Relaxed structures: WCrNi

Biaxial strain was applied to WCrNi in the (010) plane. Positive strain is tensile. Indices refer to the conventional cell of the ordered crystal (Imma). On the cubic axes of the simpler crystal in which Cr and Ni aren't told apart, (010) is of the type {110}. The atoms and the rest of the lattice relaxed, so that the only stress is the imposed one.

WCrNi (Imma), relaxed in optPBE-vdW (VASP):
{"group": "Imma", "cell": {"a": 4.623, "b": 4.802, "c": 6.886}, "sites": [["Cr", "4c", 0.25, 0.25, 0.25], ["Ni", "4a", 0, 0, 0], ["W", "4e", 0, 0.25, 0.6296]]}

WCrNi (Imma), -2% biaxial strain in the (010) plane, relaxed in r2SCAN (VASP):
{"group": "Imma", "cell": {"a": 4.476, "b": 4.869, "c": 6.69}, "sites": [["Cr", "4c", 0.25, 0.25, 0.25], ["Ni", "4a", 0, 0, 0], ["W", "4e", 0, 0.25, 0.6287]]}

WCrNi (Imma), -2% biaxial strain in the (010) plane, relaxed in PBEsol (VASP):
{"group": "Imma", "cell": {"a": 4.477, "b": 4.84, "c": 6.653}, "sites": [["Cr", "4c", 0.25, 0.25, 0.25], ["Ni", "4a", 0, 0, 0], ["W", "4e", 0, 0.25, 0.6282]]}

WCrNi (Imma), -2% biaxial strain in the (010) plane, relaxed in optPBE-vdW (VASP):
{"group": "Imma", "cell": {"a": 4.531, "b": 4.907, "c": 6.749}, "sites": [["Cr", "4c", 0.25, 0.25, 0.25], ["Ni", "4a", 0, 0, 0], ["W", "4e", 0, 0.25, 0.6289]]}

WCrNi (Imma), -1% biaxial strain in the (010) plane, relaxed in r2SCAN (VASP):
{"group": "Imma", "cell": {"a": 4.522, "b": 4.816, "c": 6.758}, "sites": [["Cr", "4c", 0.25, 0.25, 0.25], ["Ni", "4a", 0, 0, 0], ["W", "4e", 0, 0.25, 0.6293]]}

WCrNi (Imma), -1% biaxial strain in the (010) plane, relaxed in PBEsol (VASP):
{"group": "Imma", "cell": {"a": 4.522, "b": 4.789, "c": 6.721}, "sites": [["Cr", "4c", 0.25, 0.25, 0.25], ["Ni", "4a", 0, 0, 0], ["W", "4e", 0, 0.25, 0.6286]]}

WCrNi (Imma), -1% biaxial strain in the (010) plane, relaxed in optPBE-vdW (VASP):
{"group": "Imma", "cell": {"a": 4.577, "b": 4.854, "c": 6.817}, "sites": [["Cr", "4c", 0.25, 0.25, 0.25], ["Ni", "4a", 0, 0, 0], ["W", "4e", 0, 0.25, 0.6294]]}

WCrNi (Imma), +1% biaxial strain in the (010) plane, relaxed in r2SCAN (VASP):
{"group": "Imma", "cell": {"a": 4.613, "b": 4.714, "c": 6.895}, "sites": [["Cr", "4c", 0.25, 0.25, 0.25], ["Ni", "4a", 0, 0, 0], ["W", "4e", 0, 0.25, 0.6297]]}

WCrNi (Imma), +1% biaxial strain in the (010) plane, relaxed in PBEsol (VASP):
{"group": "Imma", "cell": {"a": 4.614, "b": 4.693, "c": 6.856}, "sites": [["Cr", "4c", 0.25, 0.25, 0.25], ["Ni", "4a", 0, 0, 0], ["W", "4e", 0, 0.25, 0.6288]]}

WCrNi (Imma), +1% biaxial strain in the (010) plane, relaxed in optPBE-vdW (VASP):
{"group": "Imma", "cell": {"a": 4.67, "b": 4.752, "c": 6.955}, "sites": [["Cr", "4c", 0.25, 0.25, 0.25], ["Ni", "4a", 0, 0, 0], ["W", "4e", 0, 0.25, 0.6295]]}

WCrNi (Imma), +2% biaxial strain in the (010) plane, relaxed in r2SCAN (VASP):
{"group": "Imma", "cell": {"a": 4.659, "b": 4.665, "c": 6.963}, "sites": [["Cr", "4c", 0.25, 0.25, 0.25], ["Ni", "4a", 0, 0, 0], ["W", "4e", 0, 0.25, 0.6293]]}

WCrNi (Imma), +2% biaxial strain in the (010) plane, relaxed in PBEsol (VASP):
{"group": "Imma", "cell": {"a": 4.647, "b": 4.659, "c": 6.924}, "sites": [["Cr", "4b", 0, 0, 0.5], ["Ni", "4d", 0.25, 0.25, 0.75], ["W", "4e", 0, 0.25, 0.1217]]}

WCrNi (Imma), +2% biaxial strain in the (010) plane, relaxed in optPBE-vdW (VASP):
{"group": "Imma", "cell": {"a": 4.703, "b": 4.716, "c": 7.024}, "sites": [["Cr", "4b", 0, 0, 0.5], ["Ni", "4d", 0.25, 0.25, 0.75], ["W", "4e", 0, 0.25, 0.1211]]}

WCrNi (Imma), +2% biaxial strain in the (010) plane, other dimensions held, relaxed in r2SCAN (VASP):
{"group": "Imma", "cell": {"a": 4.659, "b": 4.764, "c": 6.963}, "sites": [["Cr", "4c", 0.25, 0.25, 0.25], ["Ni", "4a", 0, 0, 0], ["W", "4e", 0, 0.25, 0.6307]]}

WCrNi (Imma), +2% biaxial strain in the (010) plane, other dimensions held, relaxed in PBEsol (VASP):
{"group": "Imma", "cell": {"a": 4.659, "b": 4.74, "c": 6.924}, "sites": [["Cr", "4c", 0.25, 0.25, 0.25], ["Ni", "4a", 0, 0, 0], ["W", "4e", 0, 0.25, 0.6294]]}

WCrNi (Imma), +2% biaxial strain in the (010) plane, other dimensions held, relaxed in optPBE-vdW (VASP):
{"group": "Imma", "cell": {"a": 4.716, "b": 4.802, "c": 7.024}, "sites": [["Cr", "4c", 0.25, 0.25, 0.25], ["Ni", "4a", 0, 0, 0], ["W", "4e", 0, 0.25, 0.6305]]}
